Relaxed structures: BeZn2STe2

In BeZn2STe2, every Zn atom was replaced by Cd or Hg. Each began in the structure of BeZn2STe2, and the atoms and the lattice relaxed within its symmetry.

BeZn2STe2 (P63mc), relaxed in r2SCAN (our DFT code):
{"group": "P6_3mc", "cell": {"a": 4.045, "c": 19.935}, "sites": [["Be", "2b", "1/3", "2/3", 0.679], ["S", "2b", "1/3", "2/3", 0.7844], ["Te", "2b", "1/3", "2/3", 0.1361], ["Te", "2b", "1/3", "2/3", 0.4514], ["Zn", "2b", "1/3", "2/3", 0.0049], ["Zn", "2b", "1/3", "2/3", 0.3193]]}

BeZn2STe2 (P63mc), relaxed in PBEsol (VASP):
{"group": "P6_3mc", "cell": {"a": 4.013, "c": 19.809}, "sites": [["Be", "2b", "1/3", "2/3", 0.6788], ["S", "2b", "1/3", "2/3", 0.7844], ["Te", "2b", "1/3", "2/3", 0.1363], ["Te", "2b", "1/3", "2/3", 0.4512], ["Zn", "2b", "1/3", "2/3", 0.0052], ["Zn", "2b", "1/3", "2/3", 0.319]]}

BeCd2STe2 (P63mc), relaxed in PBEsol (VASP):
{"group": "P6_3mc", "cell": {"a": 4.205, "c": 21.022}, "sites": [["Be", "2b", "1/3", "2/3", 0.6789], ["Cd", "2b", "1/3", "2/3", 0.0101], ["Cd", "2b", "1/3", "2/3", 0.3173], ["S", "2b", "1/3", "2/3", 0.7777], ["Te", "2b", "1/3", "2/3", 0.1416], ["Te", "2b", "1/3", "2/3", 0.4494]]}

BeHg2STe2 (P63mc), relaxed in PBEsol (VASP):
{"group": "P6_3mc", "cell": {"a": 4.218, "c": 21.135}, "sites": [["Be", "2b", "1/3", "2/3", 0.6777], ["Hg", "2b", "1/3", "2/3", 0.0119], ["Hg", "2b", "1/3", "2/3", 0.3187], ["S", "2b", "1/3", "2/3", 0.7757], ["Te", "2b", "1/3", "2/3", 0.1415], ["Te", "2b", "1/3", "2/3", 0.4495]]}

BeCd2STe2 (P63mc), held on the lattice of BeZn2STe2, relaxed in r2SCAN (our DFT code):
{"group": "P6_3mc", "cell": {"a": 4.045, "c": 19.935}, "sites": [["Be", "2b", "1/3", "2/3", 0.6774], ["Cd", "2b", "1/3", "2/3", 0.0113], ["Cd", "2b", "1/3", "2/3", 0.3164], ["S", "2b", "1/3", "2/3", 0.7783], ["Te", "2b", "1/3", "2/3", 0.1429], ["Te", "2b", "1/3", "2/3", 0.4487]]}

BeCd2STe2 (P63mc), held on the lattice of BeZn2STe2, relaxed in PBEsol (VASP):
{"group": "P6_3mc", "cell": {"a": 4.013, "c": 19.809}, "sites": [["Be", "2b", "1/3", "2/3", 0.6766], ["Cd", "2b", "1/3", "2/3", 0.0117], ["Cd", "2b", "1/3", "2/3", 0.3166], ["S", "2b", "1/3", "2/3", 0.778], ["Te", "2b", "1/3", "2/3", 0.1433], ["Te", "2b", "1/3", "2/3", 0.4488]]}
